Relaxed structures: Ag5O6I

One point defect at a time was put into Ag5O6I: I-on-Ag antisite (6-fold site); O interstitial; H interstitial. The perfect cell has 24 atoms. Its lattice was held, and the atoms relaxed.

Ag5O6I (R-3c), relaxed in PBEsol (VASP):
{"group": "R-3c", "cell": {"a": 5.829, "c": 32.558}, "sites": [["Ag", "12c", 0, 0, 0.1462], ["Ag", "18e", 0, 0.2939, 0.75], ["I", "6b", 0, 0, 0], ["O", "36f", 0.0362, 0.4291, 0.6331]]}

A neutral I-on-Ag antisite (6-fold site) in Ag5O6I (R-3c), 24-atom cell, relaxed in PBEsol (VASP):
{"group": "C2", "cell": {"a": 10.097, "b": 5.829, "c": 11.363, "beta": 107.23}, "sites": [["Ag", "2b", 0, 0.5352, 0.5], ["Ag", "4c", 0.0947, 0.7487, 0.3197], ["Ag", "4c", 0.1196, 0.2506, 0.8067], ["Ag", "4c", 0.1457, 0.0922, 0.5102], ["Ag", "4c", 0.1481, 0.9298, 0.0002], ["I", "2a", 0, 0.4904, 0], ["I", "4c", 0.2355, 0.2376, 0.2573], ["O", "4c", 0.0762, 0.0649, 0.1714], ["O", "4c", 0.1025, 0.9135, 0.6581], ["O", "4c", 0.144, 0.3369, 0.3737], ["O", "4c", 0.165, 0.5275, 0.1704], ["O", "4c", 0.1799, 0.6652, 0.866], ["O", "4c", 0.1868, 0.4703, 0.65]]}

A neutral O interstitial in Ag5O6I (R-3c), 24-atom cell, spin-polarized, relaxed in PBEsol (VASP):
25
Lattice="2.9146 5.0483 0 -2.9146 5.0483 0 0 -3.3655 10.8528" pbc="T T T"
Ag -0.043 3.434 0.526
O 0.513 8.672 0.941
O 1.312 5.346 0.96
O -1.974 6.322 0.99
Ag -0.886 1.609 2.643
Ag 1.971 3.609 2.641
Ag -1.207 5.061 2.677
O -0.038 6.796 3.11
O 0.391 1.905 4.384
O -1.559 3.793 4.402
O 1.051 4.546 4.363
Ag -0.009 6.769 5.229
I -0.021 3.417 5.453
Ag -0.036 0.055 5.858
O -1.048 2.258 6.619
O 1.52 3.108 6.58
O -0.503 4.901 6.601
Ag 0.62 1.625 8.137
Ag -1.922 3.765 8.145
Ag 1.203 4.892 8.157
O 1.843 0.536 9.619
O -1.368 1.48 9.647
O -0.576 -1.768 9.659
Ag -0.05 3.425 10.346
I 2.873 1.749 10.685

A neutral H interstitial in Ag5O6I (R-3c), 24-atom cell, relaxed in PBEsol (VASP):
25
Lattice="2.9146 5.0483 0 -2.9146 5.0483 0 0 -3.3655 10.8528" pbc="T T T"
Ag 0.051 3.364 0.636
O 0.641 8.564 0.859
O 1.399 5.196 1.118
O -1.88 6.236 1.123
Ag 2.227 3.2 2.541
Ag -1.226 1.588 2.674
Ag -0.861 5.148 2.679
H 0.939 1.495 4.079
O -1.43 3.149 4.097
O 1.378 2.37 4.323
O 0.54 5.013 4.401
Ag -0.108 -0.147 4.828
I -0.064 3.484 5.443
Ag 0.035 6.797 6.176
O -0.546 1.826 6.338
O -1.246 4.596 6.44
O 1.457 3.688 6.636
Ag 0.817 1.555 8.053
Ag -2.108 3.651 8.189
Ag 1.229 5.136 8.167
O 1.917 0.585 9.629
O -1.361 1.625 9.626
O -0.576 -1.734 9.864
Ag 0.007 3.411 10.148
I -2.896 1.733 10.79
